Relaxed structures: SrFe2As2

The outermost plane of As on both faces of a (101) film of SrFe2As2 was replaced by P or Bi. The film has 10 atoms in its cell. They relaxed, at the in-plane lattice that an earlier step gave it.

A (101) film of SrFe2As2, about 8 Å thick, relaxed in PBE (GPAW) (doubtful):
10
Lattice="3.9733 0 0 -1.9867 6.1581 0 0 0 19.4056" pbc="T T F"
As 0 4.941 6.821
Sr 0 1.68 7.441
Fe 1.987 4.43 7.758
Fe 0 4.407 9.239
As 1.987 0.563 9.631
As 1.987 3.309 9.774
Fe 1.987 5.623 10.166
Fe 0 5.6 11.647
Sr 0 2.191 11.965
As 1.987 5.089 12.584

A (101) film of SrFe2As2, about 8 Å thick, with Bi for the outermost As, spin-polarized, relaxed in PBE (GPAW):
10
Lattice="3.9733 0 0 -1.9867 6.1581 0 0 0 18.7635" pbc="T T F"
Bi 0 4.99 5.572
Fe 1.987 4.229 7.081
Sr 0 1.411 7.161
Fe 0 4.582 8.494
As 1.987 3.328 9.232
As 1.987 0.543 9.531
Fe 1.987 5.448 10.27
Sr 0 2.461 11.602
Fe 0 5.801 11.682
Bi 1.987 5.04 13.191
